Relaxed structures: MgSc2In

One point defect at a time was put into MgSc2In: Mg vacancy; Sc vacancy; Sc-on-In antisite. The perfect cell has 32 atoms. Its lattice was held, and the atoms relaxed.

MgSc2In (Cmcm), relaxed in PBEsol:
{"group": "Cmcm", "cell": {"a": 6.678, "b": 10.335, "c": 5.045}, "sites": [["In", "4c", 0, 0.1547, 0.25], ["Mg", "4c", 0, 0.3601, 0.75], ["Sc", "8g", 0.2438, 0.104, 0.75]]}

A neutral Mg vacancy in MgSc2In (Cmcm), 32-atom cell, relaxed in r2SCAN:
{"group": "Fmm2", "cell": {"a": 10.188, "b": 13.502, "c": 20.857}, "sites": [["In", "4a", 0, 0, 0.2988], ["In", "4a", 0, 0, 0.7966], ["In", "8b", 0.25, 0.25, 0.2017], ["In", "8c", 0, 0.2423, 0.0484], ["In", "8d", 0.2466, 0, 0.9512], ["Mg", "4a", 0, 0, 0.0548], ["Mg", "8b", 0.25, 0.25, 0.4451], ["Mg", "8c", 0, 0.2487, 0.3054], ["Mg", "8d", 0.2488, 0, 0.1955], ["Sc", "8c", 0, 0.1193, 0.433], ["Sc", "8c", 0, 0.1225, 0.9263], ["Sc", "8c", 0, 0.1238, 0.6746], ["Sc", "8c", 0, 0.1282, 0.1762], ["Sc", "16e", 0.2371, 0.123, 0.5717], ["Sc", "16e", 0.2496, 0.1224, 0.3233]]}

A neutral Mg vacancy in MgSc2In (Cmcm), 32-atom cell, relaxed in PBEsol:
{"group": "Fmm2", "cell": {"a": 10.09, "b": 13.355, "c": 20.67}, "sites": [["In", "4a", 0, 0, 0.299], ["In", "4a", 0, 0, 0.7965], ["In", "8b", 0.25, 0.25, 0.2015], ["In", "8c", 0, 0.2415, 0.0486], ["In", "8d", 0.2459, 0, 0.9508], ["Mg", "4a", 0, 0, 0.0545], ["Mg", "8b", 0.25, 0.25, 0.4452], ["Mg", "8c", 0, 0.2485, 0.3054], ["Mg", "8d", 0.2488, 0, 0.1957], ["Sc", "8c", 0, 0.1187, 0.4337], ["Sc", "8c", 0, 0.1226, 0.9261], ["Sc", "8c", 0, 0.1243, 0.6745], ["Sc", "8c", 0, 0.1283, 0.1762], ["Sc", "16e", 0.2364, 0.1231, 0.5715], ["Sc", "16e", 0.2497, 0.1223, 0.3234]]}

A neutral Sc vacancy in MgSc2In (Cmcm), 32-atom cell, relaxed in r2SCAN:
31
Lattice="-6.7509 0 -5.0938 6.7509 0 -5.0938 0 -10.4285 5.0938" pbc="T T T"
Mg 0.035 -6.654 -6.367
Sc -1.726 -4.158 -6.367
Sc 1.731 -4.037 -6.367
In -0.038 -1.578 -6.367
Mg -3.374 -1.492 -6.367
Mg 3.309 -1.266 -6.367
In 0.073 -8.82 -3.793
Sc -1.699 -6.38 -3.799
Sc 1.748 -6.257 -3.847
Mg -0.038 -3.761 -3.82
In -3.352 -3.602 -3.833
In 3.399 -3.602 -3.808
Sc -5.133 -1.107 -3.818
Sc 1.618 -1.107 -3.823
Sc -1.677 -1.049 -3.801
Sc 5.074 -1.049 -3.84
Sc -5.053 -9.346 -1.273
Sc -1.656 -9.325 -1.273
Sc 5.19 -9.321 -1.273
In -3.387 -6.807 -1.273
Mg 0.145 -6.808 -1.273
In 3.366 -6.844 -1.273
Sc -1.73 -4.159 -1.273
Sc 1.711 -4.155 -1.273
In -0.005 -1.64 -1.273
Mg 3.245 -8.986 1.083
In 0.073 -8.82 1.246
Sc -1.699 -6.38 1.252
Sc 1.748 -6.257 1.3
Mg -0.038 -3.761 1.273
Mg -3.506 -8.986 1.464

A neutral Sc vacancy in MgSc2In (Cmcm), 32-atom cell, relaxed in PBEsol:
31
Lattice="-6.6776 0 -5.0449 6.6776 0 -5.0449 0 -10.3349 5.0449" pbc="T T T"
Mg 0.037 -6.591 -6.306
Sc -1.706 -4.116 -6.306
Sc 1.718 -4.001 -6.306
Mg -3.335 -1.483 -6.306
In -0.029 -1.544 -6.306
Mg 3.257 -1.241 -6.306
Sc -1.684 -6.316 -3.76
Sc 1.733 -6.202 -3.805
Mg -0.034 -3.727 -3.781
In -3.316 -3.569 -3.797
In 3.362 -3.569 -3.771
Sc -5.081 -1.101 -3.795
Sc 1.597 -1.101 -3.772
Sc -1.652 -1.044 -3.763
Sc 5.025 -1.044 -3.805
In 0.067 -8.747 -3.747
Sc -5.004 -9.262 -1.261
Sc -1.654 -9.24 -1.261
Sc 5.154 -9.239 -1.261
Mg 0.142 -6.759 -1.261
In 3.335 -6.784 -1.261
In -3.352 -6.745 -1.261
Sc -1.717 -4.121 -1.261
Sc 1.696 -4.124 -1.261
In -0.008 -1.629 -1.261
Mg 3.209 -8.904 1.063
In 0.067 -8.747 1.225
Sc -1.684 -6.316 1.237
Sc 1.733 -6.202 1.282
Mg -0.034 -3.727 1.259
Mg -3.469 -8.904 1.459

A neutral Sc-on-In antisite in MgSc2In (Cmcm), 32-atom cell, relaxed in r2SCAN:
{"group": "Fmm2", "cell": {"a": 10.188, "b": 13.502, "c": 20.857}, "sites": [["In", "4a", 0, 0, 0.2971], ["In", "8b", 0.25, 0.25, 0.2001], ["In", "8c", 0, 0.2471, 0.5497], ["In", "8d", 0.2432, 0, 0.9483], ["Mg", "4a", 0, 0, 0.0551], ["Mg", "4a", 0, 0, 0.5567], ["Mg", "8b", 0.25, 0.25, 0.4439], ["Mg", "8c", 0, 0.246, 0.8068], ["Mg", "8d", 0.2471, 0, 0.6958], ["Sc", "4a", 0, 0, 0.8033], ["Sc", "8c", 0, 0.1196, 0.4281], ["Sc", "8c", 0, 0.1256, 0.6795], ["Sc", "8c", 0, 0.1276, 0.177], ["Sc", "8c", 0, 0.1278, 0.9299], ["Sc", "16e", 0.248, 0.1229, 0.3214], ["Sc", "16e", 0.2483, 0.1269, 0.0709]]}

A neutral Sc-on-In antisite in MgSc2In (Cmcm), 32-atom cell, relaxed in PBEsol:
{"group": "Fmm2", "cell": {"a": 10.09, "b": 13.355, "c": 20.67}, "sites": [["In", "4a", 0, 0, 0.2967], ["In", "8b", 0.25, 0.25, 0.2007], ["In", "8c", 0, 0.2475, 0.5491], ["In", "8d", 0.2446, 0, 0.9494], ["Mg", "4a", 0, 0, 0.0547], ["Mg", "4a", 0, 0, 0.5557], ["Mg", "8b", 0.25, 0.25, 0.4448], ["Mg", "8c", 0, 0.2468, 0.806], ["Mg", "8d", 0.2483, 0, 0.6962], ["Sc", "4a", 0, 0, 0.8022], ["Sc", "8c", 0, 0.1198, 0.4273], ["Sc", "8c", 0, 0.1255, 0.6789], ["Sc", "8c", 0, 0.1267, 0.929], ["Sc", "8c", 0, 0.1282, 0.1764], ["Sc", "16e", 0.2485, 0.1273, 0.0717], ["Sc", "16e", 0.2488, 0.1225, 0.3222]]}
